Relaxed structures: In3AsSb2

In In3AsSb2, one Sb atom in 8 (next to 5 In and 1 Sb) was replaced by Se or Te. All runs used one cell of 24 atoms, in which the atoms and the lattice relaxed.

In3AsSb2 (Cm), relaxed in r2SCAN:
{"group": "Cm", "cell": {"a": 6.105, "b": 5.918, "c": 18.029, "beta": 90.16}, "sites": [["As", "2a", 0.0554, 0.5, 0.2431], ["As", "2a", 0.0919, 0, 0.928], ["In", "2a", 0.0286, 0.5, 0.5915], ["In", "2a", 0.0465, 0, 0.2423], ["In", "2a", 0.0626, 0.5, 0.921], ["In", "2a", 0.4264, 0, 0.0956], ["In", "2a", 0.4546, 0, 0.3952], ["In", "2a", 0.4623, 0.5, 0.7721], ["Sb", "2a", 0.0268, 0, 0.5731], ["Sb", "2a", 0.4301, 0.5, 0.0661], ["Sb", "2a", 0.4521, 0.5, 0.4174], ["Sb", "2a", 0.4627, 0, 0.7547]]}

In3AsSb2 (Cm), relaxed in PBEsol:
{"group": "Cm", "cell": {"a": 6.139, "b": 5.849, "c": 17.31, "beta": 91.03}, "sites": [["As", "2a", 0.073, 0.5, 0.2461], ["As", "2a", 0.1053, 0, 0.9248], ["In", "2a", 0.0536, 0, 0.246], ["In", "2a", 0.0712, 0.5, 0.9198], ["In", "2a", 0.0821, 0.5, 0.5867], ["In", "2a", 0.4036, 0, 0.0979], ["In", "2a", 0.4213, 0, 0.3987], ["In", "2a", 0.4379, 0.5, 0.7679], ["Sb", "2a", 0.079, 0, 0.5778], ["Sb", "2a", 0.4121, 0.5, 0.0639], ["Sb", "2a", 0.4211, 0.5, 0.4198], ["Sb", "2a", 0.4396, 0, 0.7507]]}

Te substituting for Sb (next to 5 In and 1 Sb) in In3AsSb2 (Cm), 1 in 8, relaxed in r2SCAN:
24
Lattice="0 5.8106 0 -6.3066 0 -0.1309 3.5534 -2.9053 17.6832" pbc="T T T"
Sb -4.046 2.905 0.893
Sb -0.731 0 1.017
In -4.033 0 1.673
In -1.025 2.905 1.853
As -2.894 0 4.182
In -3.092 2.905 4.179
In -0.087 0 4.302
As 0.452 2.905 4.252
In -3.459 0 6.979
In 0.062 2.905 6.99
Sb -3.101 2.905 7.335
Te -0.258 0 7.361
Sb -2.14 2.905 10.081
Sb 1.595 0 10.333
In 0.919 2.905 10.345
In -1.42 0 10.603
Sb -3.55 0 12.887
Sb -0.003 2.905 13.243
In -3.049 2.905 13.321
In -0.239 0 13.895
In -2.407 0 16.128
As -2.249 2.905 16.146
In 0.641 2.905 16.22
As 1.074 0 16.409

Te substituting for Sb (next to 5 In and 1 Sb) in In3AsSb2 (Cm), 1 in 8, relaxed in PBEsol:
24
Lattice="0 5.7629 0 -6.2353 0 -0.1504 3.575 -2.8814 17.3396" pbc="T T T"
Sb -4.013 2.881 0.906
Sb -0.796 0 0.999
In -4.019 0 1.615
In -0.998 2.881 1.761
As -2.779 0 4.077
In -2.949 2.881 4.144
As 0.504 2.881 4.145
In 0.034 0 4.215
In -3.41 0 6.821
In 0.01 2.881 6.848
Sb -3.115 2.881 7.224
Te -0.301 0 7.29
Sb -2.034 2.881 9.97
In 0.991 2.881 10.042
Sb 1.761 0 10.073
In -1.268 0 10.426
Sb -3.551 0 12.694
Sb 0.02 2.881 12.909
In -3.041 2.881 13.062
In -0.329 0 13.533
In -2.339 0 15.831
As -2.133 2.881 15.802
In 0.739 2.881 15.864
As 1.091 0 16.019
